Crystal record: YSc5N6 (P-3m1)

The starting structure is that of ScN (Fm-3m), with 1/6 of the Sc replaced by Y in one ordered arrangement.

We optimised the atoms and lattice with plane-wave LDA in Quantum ESPRESSO, keeping the symmetry. We then ran r2SCAN (VASP) on the result. For comparison we relaxed it with the machine-learned potential MACE-MPA-0.

Computing times, on virtual CPUs of a shared server
Method | k-points | One run
LDA (Quantum ESPRESSO) | 11×11×2 | 2.4 min on 8 CPUs
r2SCAN (VASP) | 11×11×2 | not given
MACE-MPA-0 | n/a | under 1 s on 1 CPU
One run is the wall time to compute the 12-atom cell from scratch, at fixed geometry with those k-points, plus any analysis of its bands, orbitals and charges, which differs between methods.

The density of states is a broadened average over interpolated bands, and can be 20% or more from the value at the Fermi level itself.

Band gap (eV): LDA gives 0.00, r2SCAN gives 0.21
Formation energy (eV/atom): LDA gives −2.285, MACE-MPA-0 gives −1.895
Volume per atom (Å³): LDA gives 11.35, MACE-MPA-0 gives 12.07
Bulk modulus (GPa): MACE-MPA-0 gives 183
Density of states within 0.4 eV of E_F (states/eV per atom): LDA gives 0.04

It has no band gap in LDA, and the states at the Fermi level are mainly N p and Sc d.

At 0 K, MACE-MPA-0 finds no imaginary vibration in a supercell of 48 atoms.

The crystal is trigonal (P-3m1). Its primitive cell in extended XYZ format, in Å:
12
Lattice="3.1781 0 0 -1.589 2.7523 0 0 0 15.5751" pbc="T T T"
N 1.589 0.917 1.269
N 0 1.835 14.307
N 0 0 11.769
N 1.589 0.917 9.233
N 0 1.835 6.342
N 0 0 3.806
Sc 0 1.835 2.537
Sc 0 0 0
Sc 1.589 0.917 13.038
Sc 0 1.835 10.502
Sc 1.589 0.917 5.073
Y 0 0 7.788